Crystal record: TiTaCr2C2 (P4mm)

This crystal was derived from TiWCr2C2 (P4mm; itself made from NbCrN by substitution) by replacing W by Ta.

Method
We optimised the atoms and lattice with plane-wave PBEsol in VASP, keeping the symmetry. For comparison we relaxed it with the machine-learned potential SevenNet-0.

Computing times, on virtual CPUs of a shared server
Method | k-points | One run
PBEsol (VASP) | 13×13×6 | not given
r2SCAN (GPAW) | 13×13×6 | 2.9 min on 4 CPUs
SevenNet-0 | n/a | under 1 s on 1 CPU
One run is the wall time to compute the 6-atom cell from scratch, at fixed geometry with those k-points, plus any analysis of its bands, orbitals and charges, which differs between methods.

The density of states is a broadened average over interpolated bands, and can be 20% or more from the value at the Fermi level itself. The properties listed below are for a state with no moment on Cr. The formation energy's elemental references include diamond-cubic C.

Structure
data_TiTaCr2C2
_symmetry_space_group_name_H-M 'P4mm'
_symmetry_Int_Tables_number 99
_cell_length_a 3.058
_cell_length_b 3.058
_cell_length_c 7.04
_cell_angle_alpha 90
_cell_angle_beta 90
_cell_angle_gamma 90
loop_
_atom_site_label
_atom_site_fract_x
_atom_site_fract_y
_atom_site_fract_z
C1 0 0 0.1495
C2 0.5 0.5 0.8463
Ti1 0 0 0.8482
Cr1 0 0 0.4285
Cr2 0.5 0.5 0.5762
Ta1 0.5 0.5 0.1512

Properties
Formation energy (eV/atom): PBEsol gives −0.545, SevenNet-0 gives −0.530
Volume per atom (Å³): PBEsol gives 10.97, SevenNet-0 gives 10.96
Bulk modulus (GPa): SevenNet-0 gives 270
Density of states at E_F (states/eV per atom): PBEsol gives 0.42

It has no band gap in PBEsol.

Stability
At 0 K, SevenNet-0 finds no imaginary vibration in a supercell of 24 atoms.